TlY2CuS4 (Cmcm)

This crystal was built from KY2CuS4 (Cmcm) by replacing K by Tl.

The DFT code relaxed the cell in PBEsol, with the DFT code's soft PAW datasets, plane waves to 420 eV, Gaussian smearing of 0.02 eV. That geometry also served for the hybrid r2SCANh. A copy was also relaxed with the machine-learned potential PET-MAD-S 1.6.

Computing times, on virtual CPUs of a shared Intel Xeon (Granite Rapids) server
Method | k-points | One run
PBEsol | 7×7×2 | 2.5 min on 1 CPU
r2SCAN+rVV10 | 7×7×2 | 94 s on 2 CPUs
r2SCANh | 4×4×1 | 8.1 min on 2 CPUs
PET-MAD-S 1.6 | n/a | under 1 s on 1 CPU
One run is the wall time to compute the 16-atom cell from scratch, at fixed geometry with those k-points, plus any analysis of its bands, orbitals and charges, which differs between methods.

Spin-orbit coupling is left out of the properties listed below, though the crystal holds Tl. The formation energy's elemental references include the S8 molecule.

Property | Method and value
Band gap (eV) | PBEsol gives 0.72, r2SCANh gives 1.58
Formation energy (eV/atom) | PBEsol gives −1.507, PET-MAD-S 1.6 gives −1.731
Volume per atom (Å³) | PBEsol gives 22.03, PET-MAD-S 1.6 gives 23.04
Bulk modulus (GPa) | PBEsol gives 62, PET-MAD-S 1.6 gives 57
Harmonic-mean electron mass (m_e) | PBEsol gives 0.582
Harmonic-mean hole mass (m_e) | PBEsol gives 0.66

In PBEsol the gap is indirect; the valence edge is mainly S p and Cu d; the conduction edge is mainly Y d.

At 0 K, PBEsol finds a vibration that is very soft or unstable.

The crystal is orthorhombic (Cmcm). Its primitive cell in POSCAR format:
TlY2CuS4
1.0
1.9468 -6.6928 0
1.9468 6.6928 0
0 0 13.5289
S Tl Cu Y
8 2 2 4
Direct
0 0 0.5
0 0 0
0.7366 0.2634 0.1115
0.2634 0.7366 0.8885
0.5697 0.4303 0.75
0.7366 0.2634 0.3885
0.4303 0.5697 0.25
0.2634 0.7366 0.6115
0.108 0.892 0.25
0.892 0.108 0.75
0.1645 0.8355 0.75
0.8355 0.1645 0.25
0.6341 0.3659 0.9375
0.3659 0.6341 0.4375
0.6341 0.3659 0.5625
0.3659 0.6341 0.0625

Tl has 6 S at 3.07 to 3.20 Å.